Relaxed structures: TaNb2W2Mo

In TaNb2W2Mo, every W atom was replaced by Ti, V, Cr or Co. Each began in the structure of TaNb2W2Mo, and the atoms and the lattice relaxed within its symmetry.

TaNb2W2Mo (Cmmm), relaxed in SG4 (VASP):
{"group": "Cmmm", "cell": {"a": 3.205, "b": 4.55, "c": 13.52}, "sites": [["Mo", "2b", 0, 0.5, 0], ["Nb", "4k", 0, 0, 0.1653], ["Ta", "2d", 0, 0, 0.5], ["W", "4l", 0, 0.5, 0.3327]]}

TaNb2W2Mo (Cmmm), relaxed in LDA (GPAW):
{"group": "Cmmm", "cell": {"a": 3.176, "b": 4.507, "c": 13.423}, "sites": [["Mo", "2b", 0, 0.5, 0], ["Nb", "4k", 0, 0, 0.1655], ["Ta", "2d", 0, 0, 0.5], ["W", "4l", 0, 0.5, 0.3328]]}

TaNb2Ti2Mo (Cmmm), relaxed in PBEsol (our DFT code):
{"group": "Cmmm", "cell": {"a": 3.207, "b": 4.611, "c": 13.617}, "sites": [["Mo", "2b", 0, 0.5, 0], ["Nb", "4k", 0, 0, 0.1612], ["Ta", "2d", 0, 0, 0.5], ["Ti", "4l", 0, 0.5, 0.3315]]}

TaNb2Ti2Mo (Cmmm), relaxed in HSE06 (our DFT code):
{"group": "Cmmm", "cell": {"a": 3.237, "b": 4.638, "c": 13.711}, "sites": [["Mo", "2b", 0, 0.5, 0], ["Nb", "4k", 0, 0, 0.1589], ["Ta", "2d", 0, 0, 0.5], ["Ti", "4l", 0, 0.5, 0.3303]]}

TaNb2V2Mo (Cmmm), relaxed in PBEsol (our DFT code):
{"group": "Cmmm", "cell": {"a": 3.182, "b": 4.551, "c": 13.005}, "sites": [["Mo", "2b", 0, 0.5, 0], ["Nb", "4k", 0, 0, 0.1722], ["Ta", "2d", 0, 0, 0.5], ["V", "4l", 0, 0.5, 0.3363]]}

TaNb2V2Mo (Cmmm), relaxed in HSE06 (our DFT code):
{"group": "Cmmm", "cell": {"a": 3.224, "b": 4.626, "c": 12.807}, "sites": [["Mo", "2b", 0, 0.5, 0], ["Nb", "4k", 0, 0, 0.1737], ["Ta", "2d", 0, 0, 0.5], ["V", "4l", 0, 0.5, 0.3359]]}

TaNb2Cr2Mo (Cmmm), relaxed in PBEsol (our DFT code):
{"group": "Cmmm", "cell": {"a": 3.143, "b": 4.511, "c": 12.767}, "sites": [["Cr", "4l", 0, 0.5, 0.3388], ["Mo", "2b", 0, 0.5, 0], ["Nb", "4k", 0, 0, 0.1781], ["Ta", "2d", 0, 0, 0.5]]}

TaNb2Cr2Mo (Cmmm), relaxed in HSE06 (our DFT code):
{"group": "Cmmm", "cell": {"a": 3.15, "b": 4.608, "c": 12.655}, "sites": [["Cr", "4l", 0, 0.5, 0.3383], ["Mo", "2b", 0, 0.5, 0], ["Nb", "4k", 0, 0, 0.1802], ["Ta", "2d", 0, 0, 0.5]]}

TaNb2Co2Mo (Cmmm), relaxed in PBEsol (our DFT code):
{"group": "Cmmm", "cell": {"a": 3.425, "b": 4.265, "c": 11.984}, "sites": [["Co", "4l", 0, 0.5, 0.3473], ["Mo", "2b", 0, 0.5, 0], ["Nb", "4k", 0, 0, 0.1903], ["Ta", "2d", 0, 0, 0.5]]}

TaNb2Co2Mo (Cmmm), relaxed in SG4 (VASP):
{"group": "Cmmm", "cell": {"a": 3.427, "b": 4.271, "c": 11.972}, "sites": [["Co", "4l", 0, 0.5, 0.347], ["Mo", "2b", 0, 0.5, 0], ["Nb", "4k", 0, 0, 0.1902], ["Ta", "2d", 0, 0, 0.5]]}

TaNb2Co2Mo (Cmmm), relaxed in LDA (GPAW):
{"group": "Cmmm", "cell": {"a": 3.403, "b": 4.22, "c": 11.88}, "sites": [["Co", "4l", 0, 0.5, 0.3468], ["Mo", "2b", 0, 0.5, 0], ["Nb", "4k", 0, 0, 0.1908], ["Ta", "2d", 0, 0, 0.5]]}

TaNb2Co2Mo (Cmmm), relaxed in HSE06 (our DFT code):
{"group": "Cmmm", "cell": {"a": 3.473, "b": 4.253, "c": 11.934}, "sites": [["Co", "4l", 0, 0.5, 0.3494], ["Mo", "2b", 0, 0.5, 0], ["Nb", "4k", 0, 0, 0.1911], ["Ta", "2d", 0, 0, 0.5]]}

TaNb2Co2Mo (Cmmm), held on the lattice of TaNb2W2Mo, spin-polarized, relaxed in r2SCAN (our DFT code):
{"group": "Cmmm", "cell": {"a": 3.225, "b": 4.588, "c": 13.566}, "sites": [["Co", "4l", 0, 0.5, 0.3398], ["Mo", "2b", 0, 0.5, 0], ["Nb", "4k", 0, 0, 0.1744], ["Ta", "2d", 0, 0, 0.5]]}

TaNb2Co2Mo (Cmmm), held on the lattice of TaNb2W2Mo, spin-polarized, relaxed in PBEsol (our DFT code):
{"group": "Cmmm", "cell": {"a": 3.203, "b": 4.544, "c": 13.515}, "sites": [["Co", "4l", 0, 0.5, 0.344], ["Mo", "2b", 0, 0.5, 0], ["Nb", "4k", 0, 0, 0.1793], ["Ta", "2d", 0, 0, 0.5]]}

TaNb2Co2Mo (Cmmm), held on the lattice of TaNb2W2Mo, spin-polarized, relaxed in HSE06 (our DFT code):
{"group": "Cmmm", "cell": {"a": 3.215, "b": 4.585, "c": 13.5}, "sites": [["Co", "4l", 0, 0.5, 0.3367], ["Mo", "2b", 0, 0.5, 0], ["Nb", "4k", 0, 0, 0.17], ["Ta", "2d", 0, 0, 0.5]]}
